Trigonal Nb4V2C3N3 from first principles

The starting structure is that of NbN (Fm-3m), with 1/3 of the Nb replaced by V and 1/2 of the N replaced by C in one ordered arrangement.

Method
The DFT code relaxed the cell in PBEsol, with the DFT code's soft PAW datasets, plane waves to 420 eV, Gaussian smearing of 0.1 eV. A copy was also relaxed with the machine-learned potential PET-OMat-S.

Computing times, on virtual CPUs of a shared Intel Xeon (Granite Rapids) server
Method | k-points | One run
PBEsol | 12×12×2 | 82 s on 1 CPU
r2SCAN+rVV10+SOC | 12×12×2 | 13 min on 1 CPU
PET-OMat-S | n/a | under 1 s on 1 CPU
One run is the wall time to compute the 12-atom cell from scratch, at fixed geometry with those k-points, plus any analysis of its bands, orbitals and charges, which differs between methods.

The density of states is a broadened average over interpolated bands, and can be 20% or more from the value at the Fermi level itself. The formation energy's elemental references include diamond-cubic C. The k-mesh alone can make changes of about 3% in the density of states, so its trend here is hardly resolved.

Properties
Property | PBEsol | PET-OMat-S
Formation energy (eV/atom) | −0.855 | −0.714
Volume per atom (Å³) | 10.10 | 10.53
Bulk modulus (GPa) | n/a | 269
Density of states within 0.4 eV of E_F (states/eV per atom) | 0.51 | n/a

It has no band gap in PBEsol, and the states at the Fermi level are mainly Nb d and V d.

Stability
At 0 K, PET-OMat-S finds it unstable, with imaginary vibration in a supercell of 48 atoms (down to 128i cm⁻¹).

Structure
Trigonal, P3m1 (No. 156), with a = 3.066 Å, c = 14.895 Å
C 1b (1/3, 2/3, 0.1799), 1b (1/3, 2/3, 0.6538), 1c (2/3, 1/3, 0.8291)
N 1a (0, 0, 0.0050), 1c (2/3, 1/3, 0.3346), 1a (0, 0, 0.5020)
V 1a (0, 0, 0.2482), 1c (2/3, 1/3, 0.5760)
Nb 1c (2/3, 1/3, 0.0952), 1b (1/3, 2/3, 0.4196), 1a (0, 0, 0.7436), 1b (1/3, 2/3, 0.9130)